Relaxed structures: Y4SiSbTe2

One point defect at a time was put into Y4SiSbTe2: Te vacancy (site 1 of 2); Si-on-Te antisite (site 1 of 2); Si interstitial. The perfect cell has 32 atoms. Its lattice was held, and the atoms relaxed.

A neutral Te vacancy (site 1 of 2) in Y4SiSbTe2 (P2/m), 32-atom cell, relaxed in r2SCAN:
{"group": "C2/m", "cell": {"a": 14.987, "b": 17.205, "c": 8.707, "beta": 125.17}, "sites": [["Sb", "2a", 0, 0, 0], ["Sb", "2b", 0, 0.5, 0], ["Sb", "4g", 0, 0.2533, 0], ["Si", "8j", 0.2498, 0.375, 0.9983], ["Te", "2c", 0, 0, 0.5], ["Te", "4h", 0, 0.251, 0.5], ["Te", "8j", 0.2488, 0.3757, 0.4996], ["Y", "4i", 0.2467, 0.5, 0.2198], ["Y", "4i", 0.2499, 0.5, 0.7731], ["Y", "8j", 0.014, 0.1256, 0.7717], ["Y", "8j", 0.0146, 0.3771, 0.767], ["Y", "8j", 0.2474, 0.25, 0.223]]}

A neutral Te vacancy (site 1 of 2) in Y4SiSbTe2 (P2/m), 32-atom cell, relaxed in PBEsol:
{"group": "C2/m", "cell": {"a": 14.778, "b": 16.959, "c": 8.575, "beta": 125.23}, "sites": [["Sb", "2a", 0, 0, 0], ["Sb", "2b", 0, 0.5, 0], ["Sb", "4g", 0, 0.254, 0], ["Si", "8j", 0.2497, 0.3752, 0.9983], ["Te", "2c", 0, 0, 0.5], ["Te", "4h", 0, 0.2508, 0.5], ["Te", "8j", 0.2491, 0.3756, 0.4996], ["Y", "4i", 0.2474, 0.5, 0.2227], ["Y", "4i", 0.2494, 0.5, 0.771], ["Y", "8j", 0.0127, 0.1258, 0.7694], ["Y", "8j", 0.0135, 0.3774, 0.7638], ["Y", "8j", 0.2481, 0.2499, 0.2255]]}

A neutral Si-on-Te antisite (site 1 of 2) in Y4SiSbTe2 (P2/m), 32-atom cell, relaxed in r2SCAN:
{"group": "C2/m", "cell": {"a": 14.987, "b": 17.205, "c": 8.707, "beta": 125.17}, "sites": [["Sb", "2a", 0, 0, 0], ["Sb", "2b", 0, 0.5, 0], ["Sb", "4g", 0, 0.2555, 0], ["Si", "2d", 0, 0.5, 0.5], ["Si", "8j", 0.2498, 0.3749, 0.9981], ["Te", "2c", 0, 0, 0.5], ["Te", "4h", 0, 0.249, 0.5], ["Te", "8j", 0.2477, 0.1256, 0.4997], ["Y", "4i", 0.2406, 0.5, 0.7578], ["Y", "4i", 0.2466, 0.5, 0.2198], ["Y", "8j", 0.0105, 0.3825, 0.7511], ["Y", "8j", 0.0156, 0.1263, 0.7765], ["Y", "8j", 0.2462, 0.251, 0.2216]]}

A neutral Si-on-Te antisite (site 1 of 2) in Y4SiSbTe2 (P2/m), 32-atom cell, relaxed in PBEsol:
{"group": "C2/m", "cell": {"a": 14.778, "b": 16.959, "c": 8.575, "beta": 125.23}, "sites": [["Sb", "2a", 0, 0, 0], ["Sb", "2b", 0, 0.5, 0], ["Sb", "4g", 0, 0.256, 0], ["Si", "2d", 0, 0.5, 0.5], ["Si", "8j", 0.2496, 0.375, 0.9982], ["Te", "2c", 0, 0, 0.5], ["Te", "4h", 0, 0.2494, 0.5], ["Te", "8j", 0.2478, 0.1255, 0.4996], ["Y", "4i", 0.2415, 0.5, 0.7575], ["Y", "4i", 0.2472, 0.5, 0.2225], ["Y", "8j", 0.0095, 0.382, 0.7502], ["Y", "8j", 0.0144, 0.1266, 0.7739], ["Y", "8j", 0.2471, 0.2507, 0.2243]]}

A neutral Si interstitial in Y4SiSbTe2 (P2/m), 32-atom cell, relaxed in r2SCAN:
33
Lattice="5.0186 0 7.1151 -7.4937 8.6027 0.0039 -7.4937 -8.6027 0.0039" pbc="T T T"
Si -0.107 0.006 0.008
Sb -11.319 2.135 0.036
Sb -3.825 2.166 0.032
Si -7.601 4.295 0.011
Si -8.395 -2.151 0.429
Y -6.449 -6.481 1.567
Y -9.968 -4.196 1.642
Y -9.968 -0.105 1.642
Y -2.448 0.001 1.615
Y -6.449 2.18 1.567
Y -9.942 4.3 1.619
Y -6.408 6.452 1.576
Y -6.161 -2.151 1.882
Te -5.093 -4.5 3.524
Te -1.271 -2.151 3.531
Te -5.093 0.199 3.524
Te -8.846 2.147 3.544
Te -1.352 2.155 3.54
Te 2.423 -0.013 3.55
Te -5.071 4.314 3.554
Te -8.82 -2.151 3.723
Y -3.933 -2.151 4.99
Y -3.73 -6.477 5.549
Y -0.135 -4.326 5.47
Y -7.712 0.041 5.511
Y -0.135 0.025 5.47
Y -3.73 2.176 5.549
Y -0.218 4.26 5.507
Y -3.739 6.452 5.549
Sb -6.4 -2.151 7.012
Si -2.52 -4.262 7.066
Sb 1.185 -2.151 7.112
Si -2.52 -0.039 7.066

A neutral Si interstitial in Y4SiSbTe2 (P2/m), 32-atom cell, relaxed in PBEsol:
33
Lattice="4.9495 0 7.0022 -7.3891 8.4793 0.0029 -7.3891 -8.4793 0.0029" pbc="T T T"
Sb -3.781 -2.12 0.002
Sb -11.163 2.122 0.045
Sb -3.774 2.117 0.042
Si -8.496 -2.12 0.41
Y -6.375 -6.387 1.543
Y -6.375 2.147 1.543
Y -6.246 6.359 1.547
Y -2.404 -0.019 1.605
Y -9.793 4.258 1.608
Y -9.862 -4.227 1.717
Y -9.862 -0.013 1.717
Y -6.153 -2.12 1.791
Te -5.028 -4.426 3.447
Te -1.158 -2.12 3.438
Te -5.028 0.186 3.447
Te 2.37 0.003 3.509
Te -1.322 2.089 3.508
Te -8.711 2.151 3.511
Te -5.019 4.237 3.512
Te -8.67 -2.12 3.66
Y -3.762 -2.12 4.806
Y -0.147 -4.251 5.389
Y -0.147 0.011 5.389
Y -7.569 0.058 5.401
Y -0.18 4.181 5.398
Y -3.681 6.359 5.436
Y -3.679 -6.397 5.456
Y -3.679 2.158 5.456
Sb -6.195 -2.12 6.882
Si -2.539 -4.179 6.956
Si -2.539 -0.06 6.956
Si 4.87 -0.014 7
Si -2.519 4.254 7.003
